Relaxed structures: Ge4SPoTe2

Superlattices of Ge4SPoTe2 and Sn4SPoTe2 were built with (001) interfaces. Each has n planes of Ge and then n of Sn, and n was varied. Indices refer to the conventional cell of the ordered crystal (Fmm2). Each stands free: its atoms and lattice relaxed, so the two kinds of layer share one in-plane lattice. The two pure crystals are given unstrained, in the same structure.

Ge4SPoTe2 (Fmm2), relaxed in r2SCAN (VASP):
{"group": "Fmm2", "cell": {"a": 8.177, "b": 11.863, "c": 8.979}, "sites": [["Ge", "8c", 0, 0.2442, 0.486], ["Ge", "8d", 0.2203, 0, 0.7307], ["Po", "4a", 0, 0, 0.0215], ["S", "4a", 0, 0, 0.5555], ["Te", "8b", 0.25, 0.25, 0.2776]]}

Sn2Ge2SPoTe2 (Fmm2), 1 + 1 superlattice, relaxed in PBEsol (VASP):
{"group": "Fmm2", "cell": {"a": 8.562, "b": 11.955, "c": 8.898}, "sites": [["Ge", "8d", 0.2134, 0, 0.7352], ["Po", "4a", 0, 0, 0.0157], ["S", "4a", 0, 0, 0.5563], ["Sn", "8c", 0, 0.2374, 0.5027], ["Te", "8b", 0.25, 0.25, 0.2588]]}

Sn2Ge2SPoTe2 (Cmm2), 2 + 2 superlattice, relaxed in PBEsol (VASP):
{"group": "Cmm2", "cell": {"a": 8.526, "b": 12.038, "c": 8.759}, "sites": [["Ge", "4d", 0.2199, 0.5, 0.7613], ["Ge", "4e", 0, 0.2363, 0.5031], ["Po", "2a", 0, 0, 0.9671], ["Po", "2b", 0, 0.5, 0.4917], ["S", "2a", 0, 0, 0.477], ["S", "2b", 0, 0.5, 0.9446], ["Sn", "4d", 0.2214, 0, 0.2664], ["Sn", "4e", 0, 0.2638, 0.9974], ["Te", "4c", 0.25, 0.25, 0.2451], ["Te", "4c", 0.25, 0.25, 0.7209]]}

Sn4SPoTe2 (Fmm2), relaxed in PBEsol (VASP):
{"group": "Fmm2", "cell": {"a": 8.838, "b": 12.385, "c": 8.964}, "sites": [["Po", "4a", 0, 0, 0.0178], ["S", "4a", 0, 0, 0.5348], ["Sn", "8c", 0, 0.2347, 0.5042], ["Sn", "8d", 0.2232, 0, 0.736], ["Te", "8b", 0.25, 0.25, 0.2663]]}
